Relaxed structures from a DFT study of interstitial Pt in Si2ON2 (Cmc21)

They can include metastable forms and reference structures, such as a clean host or a free molecule. Learned potentials proposed many of the starting structures, and made any amorphous part.

A periodic cell (N32O16PtSi32, charge -4), relaxed in HSE06:
81
Lattice="8.8846 -5.5009 0 -8.8846 -5.5009 0 0 -5.5009 -9.712" pbc="T T T"
Si -2.926 -12.912 -9.69
Si -1.582 -10.148 -9.67
Si 2.801 -7.501 -9.695
Si -2.846 -7.351 -9.706
Si -1.358 -15.574 -9.619
Si 1.577 -10.322 -9.597
Si -7.403 -10.165 -9.645
O -4.508 -12.599 -9.513
O 4.456 -12.508 -9.506
O 0 -9.91 -9.43
N -2.556 -14.404 -8.971
N 1.795 -11.916 -8.988
N 7.018 -11.669 -9.007
N -6.126 -9.062 -9.018
N 1.857 -6.278 -8.978
N -2.031 -11.637 -8.916
N 2.513 -9.029 -8.939
N -2.487 -8.878 -8.949
Pt 0.096 -15.104 -7.761
Si 1.019 -12.818 -7.594
Si -1.28 -6.128 -7.367
Si -5.967 -9.138 -7.283
Si 6.02 -9.032 -7.281
Si -2.831 -8.929 -7.254
Si 1.475 -6.336 -7.293
Si -1.654 -11.727 -7.233
Si 2.849 -9.11 -7.222
O 4.463 -9.318 -7.057
O -4.384 -9.298 -6.987
O -0.082 -11.815 -6.904
O 0.036 -7.017 -6.822
N -2.449 -7.429 -6.553
N 2.423 -13.164 -6.535
N -2.525 -13.008 -6.498
N 2.024 -10.294 -6.483
N -2.014 -10.227 -6.482
N 2.556 -7.532 -6.544
N -6.744 -10.436 -6.439
N 6.824 -10.292 -6.43
Si 1.593 -10.208 -4.924
Si 2.867 -7.477 -4.868
Si -6.069 -7.428 -4.904
Si -2.877 -7.365 -4.903
Si -1.563 -10.108 -4.829
Si 6.026 -7.385 -4.822
Si -1.575 -4.658 -4.825
Si 1.633 -4.733 -4.827
O -4.474 -7.132 -4.667
O 0.009 -9.862 -4.574
O 4.447 -7.162 -4.554
O 0.031 -4.463 -4.623
N 1.931 -11.715 -4.088
N -1.99 -11.612 -4.075
N 2.485 -8.961 -4.066
N -6.426 -8.945 -4.068
N -2.479 -8.855 -4.076
N 6.507 -8.858 -4.055
N 1.987 -6.225 -4.046
N -2.009 -6.132 -4.046
Si 2.911 -9.159 -2.423
Si -2.891 -9.059 -2.402
Si 1.598 -6.401 -2.385
Si -7.294 -6.325 -2.41
Si -1.578 -6.322 -2.401
Si 7.288 -6.237 -2.39
Si 2.808 -3.618 -2.398
Si -2.802 -3.539 -2.409
O 4.521 -9.379 -2.252
O -0.015 -12.069 -2.221
O -4.483 -9.33 -2.22
O -0.004 -6.671 -2.207
N 2.529 -7.65 -1.67
N 6.425 -7.549 -1.659
N 2.184 -10.452 -1.611
N -2.101 -10.321 -1.61
N -6.503 -7.657 -1.642
N -2.519 -7.535 -1.645
N 1.968 -4.907 -1.601
N -1.905 -4.798 -1.641
O 0.066 -9.711 -0.722
Si 2.914 -7.501 0

A periodic cell (N32O16PtSi32, charge +4), relaxed in HSE06:
81
Lattice="8.8846 -5.5009 0 -8.8846 -5.5009 0 0 -5.5009 -9.712" pbc="T T T"
Si -7.327 -10.123 -9.702
Si -1.55 -10.132 -9.702
O 4.453 -12.554 -9.482
O -4.437 -12.445 -9.474
O -0.025 -15.269 -9.407
Pt 4.438 -9.965 -9.376
O 0.034 -9.774 -9.403
N -2.673 -14.442 -9.022
N 2.675 -8.93 -9.021
N 2.477 -14.395 -8.929
N -6.979 -11.655 -8.948
N -1.895 -11.663 -8.949
N 2.098 -11.584 -8.928
N 6.818 -11.598 -8.928
N -2.468 -8.905 -8.929
O 4.445 -9.617 -7.354
Si -1.556 -11.793 -7.265
Si -6.001 -9.058 -7.255
Si -2.872 -9.065 -7.256
Si 1.57 -6.285 -7.264
Si 1.596 -11.825 -7.24
Si 2.801 -9.056 -7.212
Si 6.092 -9.064 -7.213
Si -1.578 -6.332 -7.239
O 0.021 -12.152 -7.107
O -4.437 -9.391 -7.053
O -0.003 -6.653 -7.094
N -2.518 -13.056 -6.536
N 2.524 -13.046 -6.495
N -6.929 -10.299 -6.506
N -1.946 -10.307 -6.506
N 1.915 -10.29 -6.506
N 6.977 -10.298 -6.507
N -2.507 -7.554 -6.494
N 2.535 -7.547 -6.535
Si -1.597 -10.153 -4.83
Si 1.524 -10.142 -4.81
Si -5.987 -7.383 -4.818
Si -2.884 -7.389 -4.819
Si 2.879 -7.403 -4.826
Si 6.019 -7.409 -4.827
Si -1.514 -4.647 -4.811
Si 1.607 -4.646 -4.83
O -0.036 -9.79 -4.573
O 4.45 -7.092 -4.619
O -4.435 -7.006 -4.562
O 0.045 -4.29 -4.574
N -1.93 -11.678 -4.096
N 1.911 -11.666 -4.095
N -6.286 -8.932 -4.066
N -2.591 -8.94 -4.066
N 2.5 -8.919 -4.098
N 6.393 -8.926 -4.099
N -1.897 -6.172 -4.096
N 1.945 -6.17 -4.095
Si -2.847 -9.067 -2.393
Si 2.883 -9.081 -2.426
Si 1.565 -6.351 -2.44
Si 7.33 -6.355 -2.439
Si -7.333 -6.297 -2.428
Si -1.541 -6.304 -2.429
Si -2.872 -3.585 -2.425
Si 2.854 -3.56 -2.393
O 4.447 -9.406 -2.163
O 0.002 -12.139 -2.121
O 0.01 -6.644 -2.122
O 4.444 -3.986 -1.798
N -1.943 -10.33 -1.67
N 2.501 -7.565 -1.668
N 6.4 -7.573 -1.667
N -6.373 -7.54 -1.676
N -2.501 -7.547 -1.677
N -1.927 -4.809 -1.651
N 1.945 -4.821 -1.673
N 1.937 -10.302 -1.65
Si 2.884 -7.445 -0.017
Si -5.988 -7.253 -0.05
Si -2.886 -7.262 -0.05
Si 1.527 -4.68 -0.045
Si 7.366 -4.687 -0.043
Si -2.863 -1.95 -0.015

A periodic cell (N32O16PtSi32, charge +3, net moment 1 μB), relaxed in HSE06:
81
Lattice="8.8846 -5.5009 0 -8.8846 -5.5009 0 0 -5.5009 -9.712" pbc="T T T"
O 0.006 -15.294 -9.486
Pt -0.003 -12.587 -9.487
O 0.002 -9.747 -9.457
O -4.444 -12.547 -9.434
O 4.447 -12.539 -9.438
N -2.464 -14.414 -8.952
N 2.48 -14.422 -8.953
N -6.955 -11.686 -8.953
N -1.858 -11.707 -9.042
N 1.855 -11.715 -9.041
N 6.958 -11.679 -8.953
N -2.532 -8.925 -8.959
N 2.536 -8.932 -8.961
O 0.001 -12.347 -7.461
Si -1.646 -11.842 -7.265
Si 1.649 -11.847 -7.264
Si -5.998 -9.115 -7.27
Si -2.862 -9.066 -7.275
Si 2.869 -9.07 -7.277
Si 6.006 -9.11 -7.269
Si -1.558 -6.33 -7.274
Si 1.564 -6.335 -7.275
O 4.434 -9.426 -7.055
O -4.426 -9.425 -7.046
O 0.002 -6.657 -7.024
N -1.898 -10.335 -6.556
N 1.906 -10.339 -6.557
N -2.515 -13.077 -6.529
N 2.516 -13.083 -6.529
N -6.938 -10.33 -6.519
N 6.947 -10.324 -6.517
N -2.482 -7.575 -6.525
N 2.487 -7.581 -6.524
Si -2.844 -7.425 -4.853
Si 2.849 -7.429 -4.852
Si -1.566 -10.181 -4.848
Si 1.572 -10.187 -4.849
Si -5.974 -7.426 -4.838
Si 5.977 -7.422 -4.837
Si -1.556 -4.663 -4.846
Si 1.563 -4.668 -4.848
O 0.003 -9.863 -4.627
O -4.41 -7.075 -4.605
O 4.413 -7.075 -4.601
O 0.004 -4.305 -4.599
N -1.943 -11.694 -4.116
N 1.945 -11.701 -4.115
N 2.506 -8.951 -4.113
N -6.354 -8.945 -4.113
N -2.499 -8.945 -4.11
N 6.362 -8.94 -4.111
N -1.866 -6.205 -4.083
N 1.868 -6.21 -4.083
Si 2.883 -9.127 -2.451
Si -2.878 -9.125 -2.449
Si -7.318 -6.352 -2.44
Si -1.601 -6.33 -2.412
Si 1.603 -6.336 -2.413
Si 7.323 -6.347 -2.441
Si -2.883 -3.569 -2.443
Si 2.888 -3.574 -2.444
O 0.002 -12.175 -2.186
O -4.441 -9.422 -2.154
O 4.446 -9.418 -2.155
O 0 -6.744 -1.879
N -1.935 -10.336 -1.68
N 1.945 -10.341 -1.681
N -6.38 -7.58 -1.669
N -2.504 -7.594 -1.683
N 2.503 -7.6 -1.68
N 6.384 -7.574 -1.669
N -1.92 -4.807 -1.69
N 1.926 -4.813 -1.691
Si -2.942 -7.471 -0.044
Si 2.946 -7.475 -0.043
Si -7.308 -4.696 -0.017
Si 7.319 -4.691 -0.016
Si -1.563 -4.556 -0.046
Si 1.567 -4.562 -0.048
Si -2.864 -1.895 -0.004
Si 2.867 -1.901 -0.003

A periodic cell (N32O16PtSi32, charge +4), relaxed in DD-RSH-CAM:
81
Lattice="8.8846 -5.5009 0 -8.8846 -5.5009 0 0 -5.5009 -9.712" pbc="T T T"
Si -7.334 -10.135 -9.7
Si -1.542 -10.14 -9.701
O 4.45 -12.655 -9.517
O -4.435 -12.496 -9.494
O -0.04 -15.357 -9.421
O 0.049 -9.857 -9.423
Pt 4.444 -10.001 -9.285
N 2.699 -8.937 -9.016
N 6.194 -8.944 -9.018
N 2.424 -14.385 -8.917
N -6.949 -11.653 -8.941
N -1.922 -11.658 -8.941
N 6.707 -11.556 -8.917
N 2.201 -11.546 -8.918
N -2.416 -8.891 -8.917
Si -1.54 -11.772 -7.269
O 4.446 -9.553 -7.337
Si -6.008 -9.05 -7.256
Si -2.866 -9.055 -7.256
Si 1.552 -6.268 -7.269
O 0.045 -12.074 -7.166
Si 1.624 -11.808 -7.24
Si 2.792 -9.039 -7.201
Si 6.103 -9.044 -7.203
O -0.03 -6.576 -7.162
Si -1.61 -6.312 -7.24
O -4.438 -9.332 -7.104
N -2.463 -13.054 -6.526
N 2.5 -13.05 -6.484
N -6.908 -10.303 -6.497
N -1.969 -10.309 -6.496
N 1.952 -10.291 -6.491
N 6.943 -10.296 -6.492
N -2.487 -7.555 -6.484
N 2.478 -7.547 -6.525
Si -1.605 -10.157 -4.825
Si 1.527 -10.15 -4.803
Si -5.989 -7.391 -4.814
Si -2.884 -7.395 -4.814
Si 2.87 -7.414 -4.824
Si 6.027 -7.417 -4.825
Si -1.517 -4.653 -4.803
Si 1.615 -4.653 -4.824
O 4.449 -7.175 -4.681
O -0.037 -9.857 -4.604
O -4.436 -7.057 -4.591
O 0.047 -4.356 -4.603
N -1.97 -11.667 -4.082
N 1.942 -11.66 -4.083
N -6.306 -8.927 -4.05
N 2.465 -8.912 -4.082
N 6.428 -8.917 -4.083
N -1.929 -6.164 -4.083
N 1.983 -6.162 -4.082
N -2.57 -8.931 -4.049
Si -2.853 -9.065 -2.381
Si 2.877 -9.073 -2.422
Si -7.327 -6.294 -2.426
Si -1.547 -6.297 -2.427
Si 1.566 -6.341 -2.439
Si 7.33 -6.345 -2.439
Si -2.868 -3.575 -2.422
Si 2.863 -3.559 -2.381
O 0.004 -12.101 -2.164
O 4.447 -9.336 -2.196
O 0.008 -6.596 -2.163
O 4.446 -3.955 -1.784
N -1.951 -10.328 -1.669
N -2.478 -7.552 -1.663
N 2.465 -7.571 -1.657
N 6.432 -7.576 -1.658
N -6.394 -7.548 -1.662
N 1.961 -4.823 -1.67
N 1.959 -10.309 -1.638
N -1.951 -4.813 -1.638
Si -5.981 -7.256 -0.051
Si -2.89 -7.262 -0.051
Si 1.55 -4.689 -0.052
Si 2.884 -7.464 -0.022
Si 7.345 -4.695 -0.05
Si -2.868 -1.967 -0.021

A periodic cell (N32O16PtSi32, charge +3, net moment 1 μB), relaxed in DD-RSH-CAM:
81
Lattice="8.8846 -5.5009 0 -8.8846 -5.5009 0 0 -5.5009 -9.712" pbc="T T T"
O 0.005 -15.357 -9.523
O -4.44 -12.609 -9.469
Pt 0.001 -12.563 -9.473
O 4.443 -12.604 -9.473
O 0.002 -9.797 -9.501
N -1.86 -11.709 -9.037
N 1.862 -11.714 -9.038
N -2.429 -14.41 -8.939
N 2.443 -14.415 -8.939
N -6.915 -11.675 -8.938
N 6.919 -11.67 -8.937
N -2.5 -8.917 -8.948
N 2.505 -8.922 -8.948
O 0 -12.291 -7.465
Si -1.652 -11.837 -7.259
Si 1.653 -11.84 -7.261
Si -6.004 -9.104 -7.268
Si -2.86 -9.052 -7.274
Si 2.865 -9.056 -7.274
Si 6.01 -9.101 -7.269
Si -1.564 -6.32 -7.271
Si 1.569 -6.322 -7.272
O -4.427 -9.353 -7.084
O 4.434 -9.355 -7.09
O 0.002 -6.581 -7.066
N -2.488 -13.083 -6.518
N 2.489 -13.085 -6.519
N -6.898 -10.338 -6.5
N -1.937 -10.342 -6.547
N 1.944 -10.347 -6.547
N 6.905 -10.334 -6.5
N -2.442 -7.584 -6.507
N 2.446 -7.587 -6.508
Si -1.571 -10.201 -4.846
Si 1.578 -10.203 -4.846
Si -5.974 -7.435 -4.838
Si -2.834 -7.438 -4.843
Si 2.838 -7.442 -4.845
Si 5.978 -7.431 -4.836
Si -1.561 -4.672 -4.842
Si 1.567 -4.675 -4.842
O 0.004 -9.95 -4.675
O -4.405 -7.146 -4.642
O 4.409 -7.147 -4.64
O 0.004 -4.374 -4.629
N -1.985 -11.691 -4.097
N 1.989 -11.695 -4.098
N -6.388 -8.935 -4.1
N -2.458 -8.946 -4.099
N 2.466 -8.949 -4.098
N 6.396 -8.931 -4.099
N -1.896 -6.197 -4.066
N 1.899 -6.202 -4.067
Si -2.87 -9.115 -2.448
Si 2.875 -9.118 -2.447
Si -7.313 -6.341 -2.436
Si -1.605 -6.327 -2.401
Si 1.607 -6.329 -2.402
Si 7.318 -6.338 -2.434
Si -2.881 -3.559 -2.444
Si 2.886 -3.563 -2.444
O 0.002 -12.108 -2.225
O -4.438 -9.351 -2.195
O 4.444 -9.349 -2.195
O 0 -6.671 -1.868
N 1.984 -10.351 -1.665
N -1.976 -10.346 -1.666
N -6.415 -7.588 -1.657
N -2.474 -7.604 -1.667
N 2.473 -7.607 -1.668
N 6.419 -7.585 -1.656
N -1.96 -4.814 -1.677
N 1.964 -4.817 -1.677
Si -2.932 -7.49 -0.044
Si 2.937 -7.494 -0.045
Si -7.306 -4.704 -0.014
Si 7.316 -4.701 -0.015
Si -1.567 -4.556 -0.049
Si 1.571 -4.559 -0.049
Si -2.862 -1.901 -0.003
Si 2.865 -1.906 -0.003

A periodic cell (N32O16PtSi32, charge +2), relaxed in DD-RSH-CAM:
81
Lattice="8.8846 -5.5009 0 -8.8846 -5.5009 0 0 -5.5009 -9.712" pbc="T T T"
Si -2.93 -7.402 -9.71
O 0.066 -15.321 -9.48
O 4.375 -12.591 -9.472
O -0.008 -9.824 -9.506
O -4.462 -12.708 -9.445
Pt -0.427 -13.271 -9.135
N -2.209 -14.284 -8.953
N 1.671 -11.864 -8.977
N 2.485 -9.029 -8.956
N 2.516 -14.495 -8.941
N -6.928 -11.752 -8.946
N -1.827 -11.702 -8.938
N 6.891 -11.643 -8.943
N -2.517 -8.91 -8.941
Si -6.019 -9.114 -7.259
Si 2.923 -9.107 -7.298
Si -2.895 -9.018 -7.261
Si 1.579 -6.373 -7.268
Si -1.567 -6.298 -7.266
Si 1.559 -11.848 -7.208
Si -1.572 -11.745 -7.164
O 4.532 -9.318 -7.247
Si 6.097 -9.017 -7.244
O -0.004 -6.614 -7.095
O -4.449 -9.332 -7.044
O -0.009 -11.944 -6.842
N 2.429 -13.129 -6.508
N -2.464 -13.025 -6.491
N -6.904 -10.377 -6.516
N 2.089 -10.377 -6.513
N -2.009 -10.261 -6.495
N 6.968 -10.279 -6.52
N 2.485 -7.63 -6.526
N -2.493 -7.523 -6.519
Si 1.597 -10.213 -4.858
Si 2.869 -7.468 -4.854
Si -2.887 -7.395 -4.851
Si -1.558 -10.132 -4.837
Si -6.029 -7.473 -4.84
Si 6.01 -7.395 -4.82
Si 1.582 -4.722 -4.849
Si -1.554 -4.645 -4.838
O 0.025 -9.899 -4.688
O -4.462 -7.173 -4.646
O 4.435 -7.168 -4.639
O 0.018 -4.42 -4.623
N 1.954 -11.719 -4.089
N -1.985 -11.63 -4.079
N -6.406 -8.976 -4.084
N 2.487 -8.966 -4.093
N -2.442 -8.877 -4.079
N 6.442 -8.887 -4.075
N 1.96 -6.226 -4.094
N -2.007 -6.13 -4.096
Si -2.884 -9.05 -2.443
Si 2.871 -9.113 -2.437
Si -7.317 -6.371 -2.43
Si 1.556 -6.371 -2.441
Si -1.597 -6.286 -2.45
Si 7.306 -6.313 -2.429
Si 2.868 -3.627 -2.424
Si -2.878 -3.543 -2.424
O -0.013 -12.088 -2.182
O -4.437 -9.372 -2.194
O 4.445 -9.336 -2.201
O -0.032 -6.596 -2.218
N 2.009 -10.387 -1.661
N -1.955 -10.292 -1.669
N -6.437 -7.637 -1.657
N 2.415 -7.641 -1.655
N -2.536 -7.524 -1.692
N 6.386 -7.543 -1.649
N 1.983 -4.896 -1.65
N -1.989 -4.805 -1.648
Si -2.927 -7.365 -0.058
Si 2.83 -7.496 -0.008
Si -7.207 -4.756 -0.004
Si 1.529 -4.725 -0.015
Si 7.348 -4.728 -0.043
Si -1.561 -4.59 -0.017
Si 2.834 -2.013 -0.002

A periodic cell (N32O16PtSi32, charge +1, net moment 1 μB), relaxed in DD-RSH-CAM:
81
Lattice="8.8846 -5.5009 0 -8.8846 -5.5009 0 0 -5.5009 -9.712" pbc="T T T"
Si 2.873 -7.505 -9.71
Si -2.922 -7.4 -9.709
O 0.049 -15.5 -9.509
O -4.431 -12.73 -9.471
O 4.379 -12.619 -9.49
O -0.016 -9.841 -9.501
Pt -0.236 -13.168 -9.194
N 1.765 -11.798 -8.959
N 2.474 -14.486 -8.943
N -2.28 -14.348 -8.937
N -6.876 -11.748 -8.934
N -1.923 -11.647 -8.93
N 6.861 -11.65 -8.934
N 2.487 -9.007 -8.944
N -2.512 -8.896 -8.939
Si -6.04 -9.106 -7.267
Si 2.917 -9.099 -7.283
Si -2.9 -9.027 -7.265
Si 6.087 -9.031 -7.27
Si 1.579 -6.369 -7.275
Si -1.578 -6.304 -7.274
Si -1.584 -11.755 -7.208
Si 1.555 -11.832 -7.216
O 4.511 -9.314 -7.175
O -4.465 -9.321 -7.06
O -0.006 -6.614 -7.109
O -0.014 -11.909 -6.847
N 2.419 -13.12 -6.508
N -2.456 -13.039 -6.5
N -6.911 -10.373 -6.513
N 2.078 -10.366 -6.501
N -2.026 -10.274 -6.494
N 6.948 -10.295 -6.515
N 2.471 -7.622 -6.513
N -2.491 -7.536 -6.511
Si 1.59 -10.206 -4.853
Si -1.567 -10.144 -4.844
Si -6.035 -7.468 -4.845
Si 2.871 -7.464 -4.85
Si -2.885 -7.406 -4.846
Si 6.02 -7.405 -4.835
Si -1.568 -4.658 -4.843
Si 1.577 -4.717 -4.848
O 0.017 -9.897 -4.678
O -4.465 -7.182 -4.65
O 4.442 -7.175 -4.648
O 0.009 -4.435 -4.627
N 1.957 -11.712 -4.088
N -1.985 -11.64 -4.081
N -6.417 -8.966 -4.082
N 2.479 -8.958 -4.083
N -2.445 -8.888 -4.077
N 6.443 -8.893 -4.077
N 1.979 -6.211 -4.089
N -2.02 -6.135 -4.088
Si -2.872 -9.052 -2.431
Si 2.869 -9.106 -2.427
Si -7.312 -6.367 -2.428
Si 1.559 -6.355 -2.438
Si -1.599 -6.29 -2.439
Si 7.306 -6.309 -2.426
Si 2.868 -3.617 -2.423
Si -2.871 -3.543 -2.424
O -0.026 -6.582 -2.256
O -0.009 -12.094 -2.203
O -4.437 -9.362 -2.209
O 4.446 -9.324 -2.208
N 2.019 -10.388 -1.661
N -1.965 -10.302 -1.664
N -6.431 -7.63 -1.653
N 2.416 -7.626 -1.657
N -2.507 -7.538 -1.675
N 6.391 -7.546 -1.651
N -1.986 -4.801 -1.65
N 1.983 -4.88 -1.646
Si 2.826 -7.486 -0.006
Si -2.868 -7.401 -0.017
Si -7.241 -4.772 -0.006
Si 1.534 -4.704 -0.004
Si 7.333 -4.716 -0.021
Si -1.585 -4.609 -0.003

A periodic cell (N32O16PtSi32, charge -1, net moment 1 μB), relaxed in DD-RSH-CAM:
81
Lattice="8.8846 -5.5009 0 -8.8846 -5.5009 0 0 -5.5009 -9.712" pbc="T T T"
Si -7.297 -10.195 -9.705
Si 7.303 -10.195 -9.706
Si -2.86 -7.459 -9.698
Si 2.865 -7.46 -9.699
O 0.003 -15.466 -9.513
O -4.447 -12.687 -9.472
O 4.452 -12.686 -9.472
O 0.002 -9.672 -9.343
N -2.448 -14.43 -8.933
N 2.455 -14.43 -8.932
N -6.893 -11.688 -8.935
N -2.028 -11.661 -8.893
N 2.032 -11.663 -8.894
N 6.899 -11.686 -8.934
N -2.475 -8.956 -8.946
N 2.481 -8.957 -8.946
Si -6.033 -9.075 -7.268
Si -2.875 -9.066 -7.283
Si 2.879 -9.068 -7.282
Si 6.038 -9.074 -7.269
Si -1.578 -6.329 -7.271
Si 1.582 -6.329 -7.272
Si -1.583 -11.805 -7.244
Si 1.586 -11.806 -7.245
O -4.454 -9.317 -7.072
O 4.459 -9.318 -7.073
O 0.002 -6.589 -7.081
O 0.002 -12.024 -7.033
N -2.423 -13.091 -6.499
N 2.426 -13.092 -6.499
N -6.897 -10.342 -6.504
N -2.007 -10.322 -6.49
N 2.011 -10.324 -6.489
N 6.902 -10.34 -6.505
N -2.464 -7.581 -6.499
N 2.468 -7.581 -6.5
Si -1.579 -10.168 -4.836
Si 1.584 -10.168 -4.836
Si -6.058 -7.446 -4.841
Si -2.893 -7.421 -4.83
Si 2.898 -7.423 -4.831
Si 6.063 -7.444 -4.84
Si -1.585 -4.726 -4.828
Si 1.591 -4.727 -4.827
O 0.003 -9.907 -4.658
O -4.483 -7.221 -4.671
O 4.488 -7.221 -4.671
O 0.003 -4.513 -4.666
N -1.968 -11.668 -4.071
N 1.973 -11.669 -4.072
N -6.484 -8.913 -4.073
N -2.477 -8.926 -4.077
N 2.484 -8.927 -4.076
N 6.491 -8.912 -4.073
N -2.115 -6.141 -4.04
N 2.119 -6.144 -4.041
O 0.001 -6.795 -2.925
Si -2.919 -9.082 -2.427
Si 2.925 -9.083 -2.425
Si -1.494 -6.387 -2.377
Si 1.497 -6.387 -2.377
Si -7.3 -6.317 -2.409
Si 7.305 -6.316 -2.407
Si -2.817 -3.592 -2.424
Si 2.822 -3.593 -2.424
O 0.002 -12.056 -2.198
O -4.489 -9.401 -2.244
O 4.495 -9.399 -2.243
N -6.424 -7.585 -1.652
N -2.578 -7.581 -1.682
N 2.581 -7.582 -1.684
N 6.429 -7.585 -1.651
N -1.898 -4.823 -1.67
N 1.902 -4.822 -1.67
N -2.009 -10.328 -1.65
N 2.015 -10.33 -1.649
Pt 0.004 -6.863 -0.385
Si -2.874 -7.44 0.001
Si 2.879 -7.442 -0.001
Si -1.502 -4.696 -0.004
Si 1.506 -4.696 -0.004

A periodic cell (N32O16PtSi32, charge -2), relaxed in DD-RSH-CAM:
81
Lattice="8.8846 -5.5009 0 -8.8846 -5.5009 0 0 -5.5009 -9.712" pbc="T T T"
Si -2.892 -12.935 -9.71
Si -7.293 -10.195 -9.702
Si 7.301 -10.192 -9.703
Si -2.837 -7.478 -9.697
Si 2.841 -7.484 -9.697
O 0.004 -15.46 -9.517
O -4.471 -12.72 -9.475
O 4.474 -12.714 -9.479
O 0.002 -9.609 -9.303
N -2.44 -14.424 -8.926
N 2.451 -14.427 -8.927
N -6.897 -11.691 -8.934
N 6.902 -11.686 -8.932
N -2.115 -11.643 -8.86
N 2.115 -11.648 -8.861
N -2.457 -8.966 -8.946
N 2.461 -8.971 -8.946
Si 1.599 -11.803 -7.25
Si -6.033 -9.075 -7.264
Si -2.865 -9.068 -7.29
Si 2.87 -9.073 -7.29
Si 6.039 -9.072 -7.264
Si -1.579 -6.329 -7.266
Si 1.585 -6.331 -7.268
Si -1.598 -11.799 -7.25
O 0 -12.017 -7.093
O -4.451 -9.307 -7.075
O 4.456 -9.312 -7.079
O 0.003 -6.581 -7.08
N -2.411 -13.094 -6.489
N 2.411 -13.099 -6.489
N -6.889 -10.346 -6.501
N -2.006 -10.32 -6.476
N 2.011 -10.325 -6.477
N 6.897 -10.341 -6.501
N -2.461 -7.581 -6.495
N 2.466 -7.585 -6.497
Si -1.582 -10.164 -4.827
Si 1.587 -10.166 -4.827
Si -6.062 -7.45 -4.837
Si -2.888 -7.41 -4.819
Si 2.892 -7.415 -4.82
Si 6.066 -7.448 -4.835
Si -1.586 -4.735 -4.816
Si 1.594 -4.739 -4.816
O -4.486 -7.231 -4.684
O 4.49 -7.234 -4.681
O 0.004 -4.499 -4.688
O 0.003 -9.919 -4.649
N -1.973 -11.665 -4.065
N 1.977 -11.668 -4.066
N -6.488 -8.912 -4.071
N -2.478 -8.924 -4.072
N 2.485 -8.927 -4.071
N 6.499 -8.908 -4.07
N -2.14 -6.128 -4.027
N 2.143 -6.134 -4.027
O 0.001 -6.813 -3.132
Si -2.922 -9.068 -2.42
Si 2.927 -9.071 -2.418
Si -7.296 -6.315 -2.404
Si 7.302 -6.312 -2.402
Si -2.809 -3.602 -2.421
Si 2.816 -3.606 -2.422
O -4.49 -9.401 -2.252
Si -1.398 -6.416 -2.339
Si 1.401 -6.416 -2.341
O 0.003 -12.041 -2.199
O 4.497 -9.394 -2.25
N -6.432 -7.589 -1.654
N -2.586 -7.579 -1.675
N 2.583 -7.584 -1.676
N 6.438 -7.586 -1.653
N -1.892 -4.821 -1.68
N 1.896 -4.822 -1.682
N -2.013 -10.324 -1.646
N 2.021 -10.33 -1.644
Pt 0.002 -6.754 -0.427
Si 2.896 -7.436 0
Si -1.462 -4.737 -0.017
Si 1.463 -4.741 -0.019

A periodic cell (N32O16PtSi32, charge -3, net moment 1 μB), relaxed in DD-RSH-CAM:
81
Lattice="8.8846 -5.5009 0 -8.8846 -5.5009 0 0 -5.5009 -9.712" pbc="T T T"
Si -2.836 -12.945 -9.711
Si 2.854 -12.945 -9.706
Si -7.295 -10.201 -9.69
Si 7.314 -10.187 -9.693
Si -2.863 -7.488 -9.69
Si 2.877 -7.501 -9.688
O -4.433 -12.756 -9.482
O 4.445 -12.742 -9.485
O 0.01 -15.654 -9.42
O 0 -9.463 -9.312
N -2.462 -8.976 -8.956
N 2.465 -8.987 -8.956
N -2.465 -14.452 -8.918
N 2.472 -14.452 -8.92
N -6.838 -11.693 -8.929
N 6.854 -11.684 -8.933
N 2.117 -11.643 -8.852
N -2.125 -11.628 -8.849
Si -1.598 -11.803 -7.255
Si 1.596 -11.808 -7.254
Si -6.025 -9.084 -7.261
Si -2.857 -9.074 -7.305
Si 2.86 -9.08 -7.305
Si 6.027 -9.082 -7.262
Si -1.583 -6.33 -7.284
Si 1.591 -6.337 -7.281
O -0.001 -11.998 -7.054
O -4.442 -9.305 -7.054
O 4.445 -9.31 -7.05
O 0.004 -6.579 -7.103
N -2.414 -13.099 -6.491
N 2.411 -13.104 -6.49
N -6.887 -10.352 -6.499
N -2.009 -10.325 -6.474
N 2.013 -10.331 -6.474
N 6.895 -10.347 -6.5
N -2.448 -7.588 -6.498
N 2.452 -7.595 -6.495
Si -1.583 -10.166 -4.83
Si 1.589 -10.169 -4.829
Si -6.054 -7.449 -4.842
Si -2.875 -7.407 -4.825
Si 2.878 -7.411 -4.822
Si 6.058 -7.446 -4.841
Si -1.589 -4.733 -4.817
Si 1.595 -4.737 -4.816
O -4.476 -7.231 -4.696
O 4.48 -7.231 -4.69
O 0.004 -4.484 -4.695
O 0.003 -9.929 -4.648
N -1.979 -11.664 -4.065
N 1.985 -11.668 -4.064
N -6.478 -8.908 -4.077
N -2.464 -8.918 -4.074
N 2.471 -8.922 -4.07
N 6.486 -8.904 -4.076
N -2.135 -6.125 -4.029
N 2.136 -6.13 -4.027
O -0.001 -6.772 -3.11
Si -2.899 -9.054 -2.418
Si 2.901 -9.055 -2.413
Si -7.29 -6.318 -2.398
Si 7.301 -6.311 -2.4
Si -2.831 -3.588 -2.425
Si 2.839 -3.594 -2.427
O -4.467 -9.402 -2.27
O 4.473 -9.383 -2.262
Si -1.4 -6.387 -2.317
Si 1.393 -6.384 -2.313
O 0.005 -12.065 -2.217
N -6.403 -7.578 -1.655
N -2.603 -7.552 -1.699
N 2.584 -7.559 -1.685
N 6.415 -7.572 -1.655
N -1.909 -4.795 -1.695
N 1.913 -4.796 -1.697
N -1.987 -10.316 -1.646
N 2.001 -10.324 -1.643
Pt -0.008 -6.755 -0.403
Si -1.392 -4.751 -0.044
Si 1.386 -4.762 -0.05
